Relaxed structures: InAl5Sb6

In InAl5Sb6, one Sb atom in 18 (site 6 of 6) was replaced by S, Ge or Te. All runs used one cell of 36 atoms, in which the atoms and the lattice relaxed.

InAl5Sb6 (Cm), relaxed in r2SCAN:
{"group": "Cm", "cell": {"a": 16.373, "b": 4.397, "c": 10.511, "beta": 105.8}, "sites": [["Al", "2a", 0.0564, 0.5, 0.1138], ["Al", "2a", 0.1123, 0.5, 0.7209], ["Al", "2a", 0.2209, 0, 0.4424], ["Al", "2a", 0.276, 0, 0.0596], ["Al", "2a", 0.4451, 0.5, 0.3867], ["In", "2a", 0.3879, 0.5, 0.7778], ["Sb", "2a", 0.0977, 0, 0.5686], ["Sb", "2a", 0.1517, 0, 0.1822], ["Sb", "2a", 0.2596, 0.5, 0.9091], ["Sb", "2a", 0.3171, 0.5, 0.5022], ["Sb", "2a", 0.4307, 0, 0.2344], ["Sb", "2a", 0.4945, 0, 0.8525]]}

InAl5Sb6 (Cm), relaxed in PBEsol:
{"group": "Cm", "cell": {"a": 16.297, "b": 4.382, "c": 10.467, "beta": 105.73}, "sites": [["Al", "2a", 0.0564, 0.5, 0.1137], ["Al", "2a", 0.1123, 0.5, 0.7206], ["Al", "2a", 0.221, 0, 0.4426], ["Al", "2a", 0.276, 0, 0.0596], ["Al", "2a", 0.4453, 0.5, 0.3866], ["In", "2a", 0.3879, 0.5, 0.7779], ["Sb", "2a", 0.0977, 0, 0.5686], ["Sb", "2a", 0.1516, 0, 0.1823], ["Sb", "2a", 0.2595, 0.5, 0.9091], ["Sb", "2a", 0.3172, 0.5, 0.5025], ["Sb", "2a", 0.4306, 0, 0.2345], ["Sb", "2a", 0.4942, 0, 0.8523]]}

InAl5Sb6 (Cm), relaxed in HSE06:
{"group": "Cm", "cell": {"a": 16.35, "b": 4.391, "c": 10.496, "beta": 105.79}, "sites": [["Al", "2a", 0.0564, 0.5, 0.1138], ["Al", "2a", 0.1124, 0.5, 0.7209], ["Al", "2a", 0.2209, 0, 0.4424], ["Al", "2a", 0.276, 0, 0.0596], ["Al", "2a", 0.4452, 0.5, 0.3866], ["In", "2a", 0.388, 0.5, 0.7778], ["Sb", "2a", 0.0977, 0, 0.5686], ["Sb", "2a", 0.1516, 0, 0.1822], ["Sb", "2a", 0.2596, 0.5, 0.9091], ["Sb", "2a", 0.3171, 0.5, 0.5023], ["Sb", "2a", 0.4307, 0, 0.2345], ["Sb", "2a", 0.4944, 0, 0.8524]]}

S substituting for Sb (site 6 of 6) in InAl5Sb6 (Cm), 1 in 18, relaxed in r2SCAN:
36
Lattice="-2.7821 0 10.0875 -8.1189 -6.5559 -0.0418 8.1189 -6.5559 0.0418" pbc="T T T"
Al -3.845 -6.572 0.593
Al 4.274 -4.354 0.635
Al 4.448 -8.741 0.661
Al 0.61 -10.908 1.138
Al 0.61 -6.574 1.138
Al 0.433 -2.185 1.252
Sb 2.02 -8.741 1.845
Sb -6.246 -6.581 1.837
Sb 1.873 -4.345 1.879
Sb -1.791 -10.956 2.345
Sb -1.791 -6.526 2.345
S -1.777 -2.185 2.375
Al -1.899 -4.268 3.817
Al -1.952 -8.741 3.899
Al 6.22 -6.659 3.859
Al -5.747 -6.548 4.442
Al 2.353 -8.741 4.471
Al 2.372 -4.379 4.483
Sb 3.798 -6.583 5.047
Sb -4.321 -4.344 5.005
Sb -4.361 -8.741 5.05
Sb 0.008 -8.741 5.739
Sb -8.127 -6.583 5.697
Sb -0.008 -4.344 5.738
Al -0.168 -10.925 7.279
Al -0.168 -6.558 7.279
Al -0.215 -2.185 7.339
In -3.983 -8.741 7.828
In 4.144 -6.547 7.842
In -3.975 -4.38 7.8
Sb -2.455 -10.923 8.597
Sb -2.455 -6.559 8.597
Sb -2.525 -2.185 8.693
Sb -6.446 -8.741 9.157
Sb 1.693 -6.551 9.209
Sb -6.426 -4.375 9.167

S substituting for Sb (site 6 of 6) in InAl5Sb6 (Cm), 1 in 18, relaxed in PBEsol:
36
Lattice="-2.7598 0 10.0438 -8.0753 -6.5383 -0.0476 8.0753 -6.5383 0.0476" pbc="T T T"
Al -3.832 -6.557 0.592
Al 4.244 -4.34 0.639
Al 4.447 -8.718 0.667
Al 0.612 -10.873 1.132
Al 0.612 -6.563 1.132
Al 0.417 -2.179 1.251
Sb 2.023 -8.718 1.837
Sb -6.224 -6.564 1.829
Sb 1.851 -4.333 1.877
Sb -1.782 -10.922 2.332
Sb -1.782 -6.514 2.332
S -1.779 -2.179 2.365
Al 6.203 -6.641 3.836
Al -1.872 -4.256 3.789
Al -1.933 -8.718 3.88
Al -5.708 -6.529 4.423
Al 2.349 -8.718 4.456
Al 2.367 -4.369 4.471
Sb -4.333 -8.718 5.029
Sb 3.789 -6.565 5.025
Sb -4.286 -4.332 4.977
Sb 0.013 -8.718 5.716
Sb -8.079 -6.567 5.673
Sb -0.004 -4.33 5.72
Al -0.159 -10.894 7.246
Al -0.159 -6.542 7.246
Al -0.214 -2.179 7.312
In -3.956 -8.718 7.792
In 4.125 -6.525 7.807
In -3.951 -4.372 7.759
Sb -2.44 -10.894 8.557
Sb -2.44 -6.542 8.557
Sb -2.521 -2.179 8.656
Sb -6.406 -8.718 9.117
Sb -6.386 -4.365 9.128
Sb 1.689 -6.532 9.176

S substituting for Sb (site 6 of 6) in InAl5Sb6 (Cm), 1 in 18, relaxed in HSE06:
36
Lattice="-2.8004 0 10.0568 -8.1161 -6.5584 -0.0261 8.1161 -6.5584 0.0261" pbc="T T T"
Al -3.843 -6.572 0.599
Al 4.273 -4.359 0.625
Al 4.443 -8.744 0.661
Al 0.606 -10.913 1.138
Al 0.606 -6.576 1.138
Al 0.433 -2.186 1.247
Sb 2.012 -8.745 1.829
Sb -6.241 -6.583 1.838
Sb 1.875 -4.348 1.864
Sb -1.79 -10.957 2.344
Sb -1.79 -6.532 2.344
S -1.773 -2.186 2.368
Al 6.206 -6.66 3.825
Al -1.911 -4.271 3.799
Al -1.961 -8.745 3.884
Al -5.752 -6.55 4.441
Al 2.343 -8.745 4.454
Al 2.364 -4.381 4.467
Sb -4.367 -8.744 5.04
Sb 3.788 -6.583 5.023
Sb -4.328 -4.348 4.997
Sb -0.004 -8.744 5.722
Sb -8.132 -6.583 5.689
Sb -0.016 -4.348 5.716
Al -0.186 -10.93 7.252
Al -0.186 -6.559 7.252
Al -0.23 -2.186 7.303
In -3.996 -8.744 7.813
In 4.122 -6.549 7.813
In -3.995 -4.381 7.787
Sb -2.475 -10.929 8.568
Sb -2.475 -6.56 8.568
Sb -2.54 -2.186 8.654
Sb -6.458 -8.745 9.137
Sb -6.441 -4.371 9.15
Sb 1.675 -6.559 9.176

Ge substituting for Sb (site 6 of 6) in InAl5Sb6 (Cm), 1 in 18, relaxed in r2SCAN:
36
Lattice="-2.8437 0 10.0863 -8.1647 -6.5467 -0.0049 8.1647 -6.5467 0.0049" pbc="T T T"
Al -3.821 -6.543 0.606
Al 4.344 -4.368 0.611
Al 4.487 -8.729 0.736
Al 0.601 -10.91 1.165
Al 0.601 -6.548 1.165
Al 0.421 -2.182 1.242
Sb 2 -8.729 1.826
Sb -6.219 -6.577 1.825
Sb 1.946 -4.335 1.83
Sb -1.799 -10.938 2.378
Sb -1.799 -6.52 2.378
Ge -1.801 -2.182 2.371
Al 6.186 -6.696 3.798
Al -1.979 -4.215 3.793
Al -1.995 -8.729 3.891
Al 2.341 -8.729 4.463
Al -5.824 -6.534 4.456
Al 2.341 -4.377 4.461
Sb 3.777 -6.554 5.046
Sb -4.388 -4.358 5.041
Sb -4.417 -8.729 5.056
Sb -0.03 -8.729 5.736
Sb -8.21 -6.55 5.705
Sb -0.045 -4.361 5.71
Al -0.207 -10.919 7.278
Al -0.207 -6.539 7.278
Al -0.218 -2.182 7.271
In -4.05 -8.729 7.831
In 4.101 -6.563 7.829
In -4.064 -4.349 7.824
Sb -2.51 -10.921 8.606
Sb -2.51 -6.537 8.606
Sb -2.504 -2.182 8.646
Sb -6.51 -8.729 9.162
Sb 1.653 -6.573 9.192
Sb -6.511 -4.338 9.187

Ge substituting for Sb (site 6 of 6) in InAl5Sb6 (Cm), 1 in 18, relaxed in PBEsol:
36
Lattice="-2.8254 0 10.0451 -8.1267 -6.5251 -0.009 8.1267 -6.5251 0.009" pbc="T T T"
Al -3.799 -6.521 0.6
Al 4.328 -4.354 0.609
Al 4.465 -8.7 0.736
Al 0.6 -10.876 1.161
Al 0.6 -6.525 1.161
Al 0.422 -2.175 1.236
Sb 1.99 -8.7 1.818
Sb -6.188 -6.557 1.813
Sb 1.938 -4.318 1.822
Sb -1.79 -10.903 2.371
Sb -1.79 -6.497 2.371
Ge -1.791 -2.175 2.362
Al 6.16 -6.672 3.787
Al -1.966 -4.203 3.778
Al -1.983 -8.7 3.874
Al 2.332 -8.7 4.448
Al -5.794 -6.512 4.437
Al 2.332 -4.363 4.446
Sb -4.395 -8.7 5.036
Sb 3.763 -6.532 5.031
Sb -4.363 -4.343 5.022
Sb -0.029 -8.7 5.714
Sb -8.172 -6.527 5.677
Sb -0.045 -4.348 5.686
Al -0.202 -10.884 7.247
Al -0.202 -6.517 7.247
Al -0.209 -2.175 7.237
In -4.023 -8.7 7.797
In 4.085 -6.544 7.802
In -4.042 -4.331 7.793
Sb -2.5 -10.887 8.57
Sb -2.5 -6.513 8.57
Sb -2.487 -2.175 8.61
Sb -6.473 -8.7 9.121
Sb -6.479 -4.32 9.148
Sb 1.648 -6.555 9.157

Ge substituting for Sb (site 6 of 6) in InAl5Sb6 (Cm), 1 in 18, relaxed in HSE06:
36
Lattice="-2.8555 0 10.072 -8.1591 -6.5412 0.0063 8.1591 -6.5412 -0.0063" pbc="T T T"
Al -3.821 -6.537 0.61
Al 4.338 -4.365 0.603
Al 4.471 -8.722 0.726
Al 0.595 -10.902 1.162
Al 0.595 -6.541 1.162
Al 0.424 -2.18 1.234
Sb 1.993 -8.722 1.819
Sb -6.214 -6.571 1.827
Sb 1.945 -4.331 1.82
Sb -1.8 -10.928 2.376
Sb -1.8 -6.515 2.376
Ge -1.8 -2.18 2.366
Al 6.172 -6.685 3.789
Al -1.987 -4.217 3.796
Al -2.001 -8.722 3.887
Al 2.328 -8.722 4.454
Al -5.831 -6.529 4.457
Al 2.329 -4.373 4.451
Sb 3.767 -6.548 5.032
Sb -4.392 -4.354 5.038
Sb -4.42 -8.722 5.051
Sb -0.038 -8.722 5.727
Sb -8.21 -6.544 5.708
Sb -0.051 -4.358 5.702
Al -0.218 -10.91 7.265
Al -0.218 -6.533 7.265
Al -0.226 -2.18 7.257
In -4.055 -8.722 7.826
In 4.089 -6.558 7.814
In -4.07 -4.344 7.821
Sb -2.519 -10.912 8.591
Sb -2.519 -6.531 8.591
Sb -2.508 -2.18 8.628
Sb -6.512 -8.722 9.155
Sb 1.644 -6.568 9.173
Sb -6.516 -4.334 9.179

Te substituting for Sb (site 6 of 6) in InAl5Sb6 (Cm), 1 in 18, relaxed in r2SCAN (doubtful):
36
Lattice="-2.7958 0 10.1175 -8.1445 -6.6451 -0.038 8.1445 -6.6451 0.038" pbc="T T T"
Al 4.283 -8.86 0.53
Al -3.834 -6.655 0.59
Al 4.311 -4.42 0.628
Al 0.609 -11.067 1.147
Al 0.61 -6.654 1.147
Al 0.672 -2.215 1.127
Sb -6.219 -6.637 1.84
Sb 1.96 -8.86 1.855
Sb 1.926 -4.438 1.878
Sb -1.792 -11.054 2.357
Sb -1.792 -6.666 2.357
Te -1.799 -2.215 2.381
Al -1.965 -8.86 3.908
Al -1.947 -4.522 3.942
Al 6.197 -6.553 3.98
Al 2.381 -8.86 4.483
Al -5.77 -6.65 4.461
Al 2.375 -4.425 4.499
Sb -4.388 -8.86 5.071
Sb 3.757 -6.644 5.094
Sb -4.387 -4.431 5.056
Sb -8.137 -6.648 5.746
Sb 0.011 -8.86 5.758
Sb 0.007 -4.427 5.784
Al -0.175 -11.066 7.296
Al -0.175 -6.655 7.296
Al -0.195 -2.215 7.32
In -3.986 -4.449 7.846
In -4.001 -8.86 7.86
In 4.159 -6.626 7.884
Sb -2.476 -11.065 8.626
Sb -2.476 -6.655 8.626
Sb -2.516 -2.215 8.633
Sb -6.476 -8.86 9.192
Sb 1.685 -6.623 9.217
Sb -6.46 -4.452 9.179

Te substituting for Sb (site 6 of 6) in InAl5Sb6 (Cm), 1 in 18, relaxed in PBEsol:
36
Lattice="-2.7827 0 10.0868 -8.1232 -6.6135 -0.0426 8.1232 -6.6135 0.0426" pbc="T T T"
Al 4.277 -8.818 0.542
Al -3.824 -6.62 0.592
Al 4.299 -4.402 0.634
Al 0.611 -11.013 1.141
Al 0.611 -6.623 1.141
Al 0.674 -2.205 1.125
Sb -6.2 -6.6 1.834
Sb 1.958 -8.818 1.852
Sb 1.923 -4.422 1.876
Sb -1.785 -11.002 2.343
Sb -1.785 -6.634 2.343
Te -1.794 -2.205 2.369
Al -1.953 -8.818 3.897
Al -1.938 -4.495 3.928
Al 6.185 -6.527 3.971
Al -5.752 -6.619 4.445
Al 2.377 -8.818 4.471
Al 2.371 -4.404 4.488
Sb -4.37 -4.41 5.039
Sb -4.37 -8.818 5.057
Sb 3.753 -6.612 5.081
Sb 0.014 -8.818 5.738
Sb -8.112 -6.618 5.724
Sb 0.011 -4.404 5.766
Al -0.169 -11.013 7.275
Al -0.169 -6.624 7.275
Al -0.194 -2.205 7.304
In -3.991 -8.818 7.837
In -3.975 -4.429 7.818
In 4.148 -6.594 7.86
Sb -2.468 -11.012 8.597
Sb -2.468 -6.624 8.597
Sb -2.514 -2.205 8.606
Sb -6.438 -4.432 9.148
Sb -6.456 -8.818 9.164
Sb 1.686 -6.591 9.19

Te substituting for Sb (site 6 of 6) in InAl5Sb6 (Cm), 1 in 18, relaxed in HSE06:
36
Lattice="-2.8342 0 10.1017 -8.161 -6.6167 -0.0116 8.161 -6.6167 0.0116" pbc="T T T"
Al 4.275 -8.822 0.532
Al -3.846 -6.624 0.603
Al 4.315 -4.404 0.615
Al 0.6 -11.021 1.142
Al 0.6 -6.624 1.142
Al 0.674 -2.206 1.121
Sb 1.953 -8.822 1.847
Sb -6.226 -6.603 1.85
Sb 1.935 -4.425 1.862
Sb -1.8 -11.013 2.354
Sb -1.8 -6.632 2.354
Te -1.803 -2.206 2.372
Al -1.984 -8.822 3.908
Al -1.978 -4.493 3.941
Al 6.183 -6.535 3.952
Al 2.361 -8.822 4.47
Al -5.797 -6.623 4.468
Al 2.364 -4.405 4.48
Sb -4.406 -8.822 5.07
Sb 3.751 -6.618 5.068
Sb -4.41 -4.41 5.057
Sb -0.008 -8.822 5.746
Sb -8.167 -6.623 5.75
Sb -0.006 -4.405 5.762
Al -0.205 -11.021 7.282
Al -0.205 -6.624 7.282
Al -0.218 -2.206 7.303
In -4.024 -4.426 7.845
In -4.038 -8.822 7.858
In 4.137 -6.602 7.856
Sb -2.505 -11.02 8.608
Sb -2.505 -6.624 8.608
Sb -2.536 -2.206 8.611
Sb -6.513 -8.822 9.191
Sb 1.665 -6.597 9.191
Sb -6.496 -4.43 9.18
